Relaxed structures: Ti3MoGa2

In Ti3MoGa2, a fraction x of the Ti atoms was replaced by Hf. Every composition used one cell of 12 atoms with 6 of these sites, and the atoms and the lattice relaxed.

Ti3MoGa2 (P2/m), relaxed in r2SCAN (our DFT code):
{"group": "P2/m", "cell": {"a": 4.292, "b": 3.369, "c": 6.816, "beta": 108.35}, "sites": [["Ga", "2n", 0.1576, 0.5, 0.3155], ["Mo", "1e", 0.5, 0.5, 0], ["Ti", "1a", 0, 0, 0], ["Ti", "2m", 0.3328, 0, 0.6654]]}

Ti3MoGa2 (P2/m), relaxed in PBEsol (our DFT code):
{"group": "P2/m", "cell": {"a": 4.255, "b": 3.348, "c": 6.761, "beta": 108.33}, "sites": [["Ga", "2n", 0.1582, 0.5, 0.3162], ["Mo", "1e", 0.5, 0.5, 0], ["Ti", "1a", 0, 0, 0], ["Ti", "2m", 0.3327, 0, 0.6654]]}

Ti3MoGa2 (P2/m), relaxed in BEEF-vdW (VASP):
{"group": "P2/m", "cell": {"a": 4.312, "b": 3.392, "c": 6.848, "beta": 108.33}, "sites": [["Ga", "2n", 0.1577, 0.5, 0.3165], ["Mo", "1e", 0.5, 0.5, 0], ["Ti", "1a", 0, 0, 0], ["Ti", "2m", 0.3332, 0, 0.6657]]}

Ti3MoGa2 (started in P2/m), relaxed in r2SCAN+SOC (our DFT code):
{"group": "Cmmm", "cell": {"a": 4.292, "b": 12.941, "c": 3.368}, "sites": [["Ga", "4j", 0, 0.1577, 0.5], ["Mo", "2c", 0, 0.5, 0.5], ["Ti", "2a", 0, 0, 0], ["Ti", "4i", 0, 0.3326, 0]]}

Ti3MoGa2 (P2/m), relaxed in HSE06 (our DFT code):
{"group": "P2/m", "cell": {"a": 4.295, "b": 3.363, "c": 6.794, "beta": 108.42}, "sites": [["Ga", "2n", 0.1584, 0.5, 0.3166], ["Mo", "1e", 0.5, 0.5, 0], ["Ti", "1a", 0, 0, 0], ["Ti", "2m", 0.3336, 0, 0.6674]]}

HfTi5Mo2Ga4 (C2/m), relaxed in PBEsol (our DFT code):
{"group": "C2/m", "cell": {"a": 8.584, "b": 6.789, "c": 6.808, "beta": 108.22}, "sites": [["Ga", "8j", 0.0799, 0.2578, 0.323], ["Hf", "2a", 0, 0, 0], ["Mo", "4e", 0.25, 0.25, 0], ["Ti", "2b", 0, 0.5, 0], ["Ti", "4i", 0.1643, 0, 0.6632], ["Ti", "4i", 0.1698, 0.5, 0.6673]]}

HfTi5Mo2Ga4 (C2/m), relaxed in r2SCAN+SOC (our DFT code):
{"group": "C2/m", "cell": {"a": 8.666, "b": 6.825, "c": 6.865, "beta": 108.3}, "sites": [["Ga", "8j", 0.08, 0.2568, 0.3218], ["Hf", "2a", 0, 0, 0], ["Mo", "4e", 0.25, 0.25, 0], ["Ti", "2b", 0, 0.5, 0], ["Ti", "4i", 0.1648, 0, 0.6631], ["Ti", "4i", 0.1684, 0.5, 0.6667]]}

Hf3Ti3Mo2Ga4 (C2/m), relaxed in PBEsol (our DFT code):
{"group": "C2/m", "cell": {"a": 8.721, "b": 6.908, "c": 6.933, "beta": 107.98}, "sites": [["Ga", "8j", 0.078, 0.2551, 0.3136], ["Hf", "2a", 0, 0, 0], ["Hf", "4i", 0.1693, 0.5, 0.6613], ["Mo", "4e", 0.25, 0.25, 0], ["Ti", "2b", 0, 0.5, 0], ["Ti", "4i", 0.1639, 0, 0.6671]]}

Hf3Ti3Mo2Ga4 (C2/m), relaxed in BEEF-vdW (VASP):
{"group": "C2/m", "cell": {"a": 8.857, "b": 6.987, "c": 7.026, "beta": 107.99}, "sites": [["Ga", "8j", 0.0784, 0.255, 0.3143], ["Hf", "2a", 0, 0, 0], ["Hf", "4i", 0.1693, 0.5, 0.6622], ["Mo", "4e", 0.25, 0.25, 0], ["Ti", "2b", 0, 0.5, 0], ["Ti", "4i", 0.164, 0, 0.6674]]}

Hf3Ti3Mo2Ga4 (C2/m), relaxed in r2SCAN+SOC (our DFT code):
{"group": "C2/m", "cell": {"a": 8.802, "b": 6.936, "c": 6.989, "beta": 107.98}, "sites": [["Ga", "8j", 0.0778, 0.2548, 0.3128], ["Hf", "2a", 0, 0, 0], ["Hf", "4i", 0.169, 0.5, 0.6612], ["Mo", "4e", 0.25, 0.25, 0], ["Ti", "2b", 0, 0.5, 0], ["Ti", "4i", 0.1643, 0, 0.6672]]}

Hf3Ti3Mo2Ga4 (C2/m), relaxed in HSE06 (our DFT code):
{"group": "C2/m", "cell": {"a": 8.836, "b": 6.933, "c": 6.987, "beta": 107.99}, "sites": [["Ga", "8j", 0.0776, 0.2542, 0.3138], ["Hf", "2a", 0, 0, 0], ["Hf", "4i", 0.1693, 0.5, 0.663], ["Mo", "4e", 0.25, 0.25, 0], ["Ti", "2b", 0, 0.5, 0], ["Ti", "4i", 0.166, 0, 0.6704]]}

Hf5TiMo2Ga4 (Cm), relaxed in PBEsol (our DFT code):
{"group": "Cm", "cell": {"a": 8.861, "b": 7.031, "c": 7.039, "beta": 108.34}, "sites": [["Ga", "4b", 0.0794, 0.2509, 0.3172], ["Ga", "4b", 0.4205, 0.2517, 0.682], ["Hf", "2a", 0.0003, 0.5, 0.0006], ["Hf", "2a", 0.0005, 0, 0.0034], ["Hf", "2a", 0.1637, 0, 0.6621], ["Hf", "2a", 0.1673, 0.5, 0.6619], ["Hf", "2a", 0.334, 0, 0.3378], ["Mo", "4b", 0.2507, 0.2522, 0.0029], ["Ti", "2a", 0.333, 0.5, 0.3299]]}

Hf5TiMo2Ga4 (Cm), relaxed in r2SCAN+SOC (our DFT code):
{"group": "Cm", "cell": {"a": 8.943, "b": 7.056, "c": 7.096, "beta": 108.36}, "sites": [["Ga", "4b", 0.0791, 0.2507, 0.3165], ["Ga", "4b", 0.4209, 0.2512, 0.6833], ["Hf", "2a", 0.0004, 0, 0.0033], ["Hf", "2a", 0.0005, 0.5, 0.001], ["Hf", "2a", 0.1633, 0, 0.6618], ["Hf", "2a", 0.1676, 0.5, 0.6615], ["Hf", "2a", 0.3341, 0, 0.3378], ["Mo", "4b", 0.2506, 0.2519, 0.0026], ["Ti", "2a", 0.3328, 0.5, 0.3299]]}

Hf3MoGa2 (P2/m), relaxed in r2SCAN (our DFT code):
{"group": "P2/m", "cell": {"a": 4.504, "b": 3.551, "c": 7.152, "beta": 108.34}, "sites": [["Ga", "2n", 0.1568, 0.5, 0.3138], ["Hf", "1a", 0, 0, 0], ["Hf", "2m", 0.332, 0, 0.6639], ["Mo", "1e", 0.5, 0.5, 0]]}

Hf3MoGa2 (P2/m), relaxed in PBEsol (our DFT code):
{"group": "P2/m", "cell": {"a": 4.461, "b": 3.536, "c": 7.091, "beta": 108.33}, "sites": [["Ga", "2n", 0.1574, 0.5, 0.3144], ["Hf", "1a", 0, 0, 0], ["Hf", "2m", 0.3317, 0, 0.6637], ["Mo", "1e", 0.5, 0.5, 0]]}

Hf3MoGa2 (P2/m), relaxed in BEEF-vdW (VASP):
{"group": "P2/m", "cell": {"a": 4.532, "b": 3.573, "c": 7.188, "beta": 108.36}, "sites": [["Ga", "2n", 0.1564, 0.5, 0.3153], ["Hf", "1a", 0, 0, 0], ["Hf", "2m", 0.3329, 0, 0.6645], ["Mo", "1e", 0.5, 0.5, 0]]}

Hf3MoGa2 (P2/m), relaxed in r2SCAN+SOC (our DFT code):
{"group": "P2/m", "cell": {"a": 4.5, "b": 3.549, "c": 7.148, "beta": 108.34}, "sites": [["Ga", "2n", 0.1567, 0.5, 0.3138], ["Hf", "1a", 0, 0, 0], ["Hf", "2m", 0.332, 0, 0.6637], ["Mo", "1e", 0.5, 0.5, 0]]}

Hf3MoGa2 (P2/m), relaxed in HSE06 (our DFT code):
{"group": "P2/m", "cell": {"a": 4.524, "b": 3.554, "c": 7.169, "beta": 108.38}, "sites": [["Ga", "2n", 0.157, 0.5, 0.3142], ["Hf", "1a", 0, 0, 0], ["Hf", "2m", 0.333, 0, 0.6659], ["Mo", "1e", 0.5, 0.5, 0]]}
